Relaxed structures: Ti4CN3

In Ti4CN3, every Ti atom was replaced by Zr or Hf. Each began in the structure of Ti4CN3, and the atoms and the lattice relaxed within its symmetry.

Ti4CN3 (Pm-3m), relaxed in revPBE (GPAW):
{"group": "Pm-3m", "cell": {"a": 4.29}, "sites": [["C", "1a", 0, 0, 0], ["N", "3c", 0, 0.5, 0.5], ["Ti", "1b", 0.5, 0.5, 0.5], ["Ti", "3d", 0, 0, 0.5]]}

Zr4CN3 (Pm-3m), relaxed in revPBE (GPAW):
{"group": "Pm-3m", "cell": {"a": 4.63}, "sites": [["C", "1a", 0, 0, 0], ["N", "3c", 0, 0.5, 0.5], ["Zr", "1b", 0.5, 0.5, 0.5], ["Zr", "3d", 0, 0, 0.5]]}

Hf4CN3 (Pm-3m), relaxed in revPBE (GPAW):
{"group": "Pm-3m", "cell": {"a": 4.594}, "sites": [["C", "1a", 0, 0, 0], ["Hf", "1b", 0.5, 0.5, 0.5], ["Hf", "3d", 0, 0, 0.5], ["N", "3c", 0, 0.5, 0.5]]}

Zr4CN3 (Pm-3m), held on the lattice of Ti4CN3, relaxed in PBEsol (our DFT code):
{"group": "Pm-3m", "cell": {"a": 4.224}, "sites": [["C", "1a", 0, 0, 0], ["N", "3c", 0, 0.5, 0.5], ["Zr", "1b", 0.5, 0.5, 0.5], ["Zr", "3d", 0, 0, 0.5]]}

Zr4CN3 (Pm-3m), held on the lattice of Ti4CN3, relaxed in revPBE (GPAW):
{"group": "Pm-3m", "cell": {"a": 4.29}, "sites": [["C", "1a", 0, 0, 0], ["N", "3c", 0, 0.5, 0.5], ["Zr", "1b", 0.5, 0.5, 0.5], ["Zr", "3d", 0, 0, 0.5]]}
